Crystal record: ZrTiP2Cl2 (Pmm2)

This crystal was derived from ZrTiN2Cl2 (Pmm2; itself made from TiNCl by substitution) by replacing N by P.

How was it computed?
The geometry is from PBE+D3(BJ) (VASP, 520 eV cutoff) under symmetry constraints.

Computing times, on virtual CPUs of a shared server
Method | k-points | One run
PBE+D3(BJ) (VASP) | 9×8×4 | not given
r2SCAN (Quantum ESPRESSO) | 9×8×4 | 5.2 min on 6 CPUs
One run is the wall time to compute the 6-atom cell from scratch, at fixed geometry with those k-points, plus any analysis of its bands, orbitals and charges, which differs between methods.

The cell's proportions changed by 36% as it relaxed. The density of states is a broadened average over interpolated bands, and can be 20% or more from the value at the Fermi level itself. The formation energy's elemental references include orthorhombic P.

Where are the atoms?
The crystal is orthorhombic (Pmm2). Its primitive cell in extended XYZ format, in Å:
6
Lattice="3.5463 0 0 0 5.0175 0 0 0 7.2362" pbc="T T T"
P 0 0 6.256
P 1.773 2.509 0.822
Cl 1.773 2.509 4.631
Cl 0 0 2.756
Ti 0 2.509 6.344
Zr 1.773 0 0.901

What is known of its stability?
At 0 K, PBE+D3(BJ) finds no imaginary vibration at the zone centre.

What does the calculation predict?
Property | PBE+D3(BJ)
Formation energy (eV/atom) | −1.180
Volume per atom (Å³) | 21.46
Bulk modulus (GPa) | 38
Density of states at E_F (states/eV per atom) | 0.16
Shear modulus (GPa) | 26
Highest phonon at Γ (cm⁻¹) | 386

It has no band gap in PBE+D3(BJ), and the states at the Fermi level are mainly Ti d and P p.